Computed properties of Sc3GaAl3P7 (R3m)

Sc3GaAl3P7 was derived from In3GaAl3N7 (R3m; itself made from InN by substitution) by replacing N by P, then replacing In by Sc.

Method
Structure relaxed by HSE06 in the program VASP. Also run on that structure: G0W0@PBEsol (VASP).

Computing times, on virtual CPUs of a shared AMD EPYC server
Method | k-points | One run
HSE06 (VASP) | 3×3×3 | 15 min on 16 CPUs
r2SCAN (VASP) | 8×8×8 | 4.5 min on 8 CPUs
G0W0@PBEsol (VASP) | 3×3×3 | 24 min on 16 CPUs
evGW0@r2SCAN (VASP) | 3×3×3 | 38 min on 16 CPUs
One run is the wall time to compute the 14-atom cell from scratch, at fixed geometry with those k-points, plus any analysis of its bands, orbitals and charges, which differs between methods. Semilocal runs correct the energies, forces and stresses of HSE06 (VASP) for a coarse k-mesh, and a single run's time leaves them out.

A machine-learned potential finds that this structure, once disturbed, distorts and gains at least 109 meV per atom. The G0W0@PBEsol k-mesh misses a band edge, which was reached by a step of 0.12 eV along the r2SCAN bands. The formation energy's elemental references include orthorhombic P. The HSE06 k-mesh is coarse, which can put its gap about 0.1 eV off.

Structure
data_Sc3GaAl3P7
_symmetry_space_group_name_H-M 'R3m'
_symmetry_Int_Tables_number 160
_cell_length_a 3.957
_cell_length_b 3.957
_cell_length_c 70.289
_cell_angle_alpha 90
_cell_angle_beta 90
_cell_angle_gamma 120
loop_
_atom_site_label
_atom_site_fract_x
_atom_site_fract_y
_atom_site_fract_z
P1 0 0 0.9676
P2 0 0 0.2493
P3 0 0 0.5308
P4 0 0 0.8195
P5 0 0 0.1086
P6 0 0 0.3974
P7 0 0 0.6789
Al1 0 0 0.0013
Al2 0 0 0.8533
Al3 0 0 0.1423
Ga1 0 0 0.4312
Sc1 0 0 0.286
Sc2 0 0 0.5678
Sc3 0 0 0.716

Stability
At 0 K, the machine-learned potential PET-MAD-S 1.6 finds no imaginary vibration in a supercell of 56 atoms.

Properties
Property | Method and value
Band gap (eV) | HSE06 gives 1.85, G0W0@PBEsol gives 2.16
Formation energy (eV/atom) | HSE06 gives −0.823
Volume per atom (Å³) | HSE06 gives 22.69

In HSE06 the gap is indirect; the valence edge is mainly P p. The self-consistent evGW0@r2SCAN in the program VASP gives a band gap of 2.39 eV. PBEsol in the program VASP disagrees on the band gap, giving 1.11 eV.